Crystal record: SnCd2SeTe2 (P3m1)

This crystal was built from SnGe2SeTe2 (P3m1; itself made from GeTe by substitution) by replacing Ge by Cd.

We optimised the atoms and lattice with plane-wave rev-vdW-DF2 in VASP, keeping the symmetry.

Computing times, on virtual CPUs of a shared server
Method | k-points | Work | Runs | Total CPU time
rev-vdW-DF2 (VASP) | 9×9×3 or 10×10×3 | 6 cells of 6 atoms, relaxed | 55 | 2.1 h
r2SCAN+rVV10 (VASP) | 9×9×3 or 10×10×3 | 6 cells of 6 atoms, fixed geometry | 28 | 2.5 h
This crystal was computed as one of a series. A total includes any relaxation, mostly from another method's geometry, and further runs for band edges, spin states, other properties or references, whose cells and meshes can differ.

The density of states is a broadened average over interpolated bands, and can be 20% or more from the value at the Fermi level itself.

Property | rev-vdW-DF2
Formation energy (eV/atom) | −0.358
Volume per atom (Å³) | 27.65
Density of states at E_F (states/eV per atom) | 0.14

It has no band gap in rev-vdW-DF2.

The crystal is trigonal (P3m1). Its primitive cell in JSON:
{"lattice_angstrom": [[4.2908, 0.0, 0.0], [-2.1454, 3.7159, 0.0], [0.0, 0.0, 10.4057]], "species": ["Cd", "Cd", "Se", "Sn", "Te", "Te"], "fractional": [[0.6667, 0.3333, 0.3141], [0.3333, 0.6667, 0.6483], [0.3333, 0.6667, 0.1682], [0.0, 0.0, 0.0033], [0.0, 0.0, 0.4836], [0.6667, 0.3333, 0.8195]]}